RuPtNi2Ge4 (Pm)

The starting structure is that of NiGe (Pnma), with 1/4 of the Ni replaced by Ru and 1/4 of the Ni replaced by Pt in one ordered arrangement.

Method
The geometry is from PBEsol (420 eV cutoff) under symmetry constraints. Values from the machine-learned potential MACE-MPA-0 follow a separate relaxation.

Computing times, on virtual CPUs of a shared Intel Xeon (Granite Rapids) server
Method | k-points | One run
PBEsol | 8×11×7 | 3.5 min on 2 CPUs
r2SCAN | 8×11×7 | 5.2 min on 1 CPU
MACE-MPA-0 | n/a | under 1 s on 1 CPU
One run is the wall time to compute the 8-atom cell from scratch, at fixed geometry with those k-points, plus any analysis of its bands, orbitals and charges, which differs between methods.

The density of states is a broadened average over interpolated bands, and can be 20% or more from the value at the Fermi level itself. The properties listed below are for a state with no moment on Ni.

Structure
The crystal is monoclinic (Pm). Its primitive cell in POSCAR format:
RuPtNi2Ge4
1.0
5.369 0 0.0001
0 3.5466 0
-0.0357 0 6.0714
Ni Ge Ru Pt
2 4 1 1
Direct
0.5054 0 0.6995
0.0005 0.5 0.1914
0.7017 0 0.0823
0.3092 0.5 0.9058
0.1742 0 0.4203
0.8066 0.5 0.5935
0.0083 0 0.8039
0.4941 0.5 0.3034

Stability
At 0 K, MACE-MPA-0 finds no imaginary vibration in a supercell of 64 atoms.

Properties
Formation energy (eV/atom): PBEsol gives −0.380, MACE-MPA-0 gives −0.339
Volume per atom (Å³): PBEsol gives 14.45, MACE-MPA-0 gives 15.04
Bulk modulus (GPa): MACE-MPA-0 gives 136
Density of states at E_F (states/eV per atom): PBEsol gives 0.31

It has no band gap in PBEsol.